Relaxed structures: NbSiC2

The amount of Ga in NbSiC2 was varied, by putting it in place of one Si atom (site 2 of 4) in cells of 48 and 16 atoms. In each cell the atoms and the lattice relaxed.

NbSiC2 (P3m1), relaxed in PBEsol (VASP):
{"group": "P3m1", "cell": {"a": 3.205, "c": 21.743}, "sites": [["C", "1a", 0, 0, 0.1363], ["C", "1a", 0, 0, 0.6149], ["C", "1b", "1/3", "2/3", 0.3659], ["C", "1b", "1/3", "2/3", 0.8853], ["C", "1c", "2/3", "1/3", 0.0223], ["C", "1c", "2/3", "1/3", 0.2516], ["C", "1c", "2/3", "1/3", 0.4801], ["C", "1c", "2/3", "1/3", 0.7513], ["Nb", "1a", 0, 0, 0.7113], ["Nb", "1b", "1/3", "2/3", 0.979], ["Nb", "1c", "2/3", "1/3", 0.5796], ["Nb", "1c", "2/3", "1/3", 0.8468], ["Si", "1a", 0, 0, 0.2244], ["Si", "1b", "1/3", "2/3", 0.4544], ["Si", "1c", "2/3", "1/3", 0.1094], ["Si", "1c", "2/3", "1/3", 0.3395]]}

Ga substituting for Si (site 2 of 4) in NbSiC2 (P3m1), 8.33% Ga, relaxed in PBEsol (VASP):
{"group": "P31m", "cell": {"a": 5.578, "c": 21.712}, "sites": [["C", "1a", 0, 0, 0.2478], ["C", "1a", 0, 0, 0.5189], ["C", "1a", 0, 0, 0.749], ["C", "1a", 0, 0, 0.9861], ["C", "2b", "1/3", "2/3", 0.2495], ["C", "2b", "1/3", "2/3", 0.5191], ["C", "2b", "1/3", "2/3", 0.7473], ["C", "2b", "1/3", "2/3", 0.9782], ["C", "3c", 0, 0.3329, 0.6334], ["C", "3c", 0, 0.3347, 0.1156], ["C", "3c", 0, 0.6473, 0.8632], ["C", "3c", 0, 0.6664, 0.3852], ["Ga", "1a", 0, 0, 0.8886], ["Nb", "1a", 0, 0, 0.1526], ["Nb", "1a", 0, 0, 0.4199], ["Nb", "2b", "1/3", "2/3", 0.1535], ["Nb", "2b", "1/3", "2/3", 0.4202], ["Nb", "3c", 0, 0.3373, 0.0214], ["Nb", "3c", 0, 0.6679, 0.2887], ["Si", "1a", 0, 0, 0.6611], ["Si", "2b", "1/3", "2/3", 0.6603], ["Si", "2b", "1/3", "2/3", 0.8886], ["Si", "3c", 0, 0.3328, 0.5454], ["Si", "3c", 0, 0.6635, 0.776]]}

Ga substituting for Si (site 2 of 4) in NbSiC2 (P3m1), 25% Ga, relaxed in PBEsol (VASP) (doubtful):
16
Lattice="3.2356 0 0 -1.6178 2.8021 0 0 0 21.8568" pbc="T T T"
C 0 1.868 0.3
Ga 0 1.868 2.421
C 1.618 0.934 3.078
Si 1.618 0.934 4.948
C 0 1.868 5.574
Si 0 1.868 7.464
C 0 0 8.059
Si 0 0 9.965
C 0 1.868 10.54
Nb 0 1.868 12.681
C 1.618 0.934 13.433
Nb 1.618 0.934 15.525
C 0 1.868 16.387
Nb 0 1.868 18.466
C 0 0 19.269
Nb 0 0 21.324
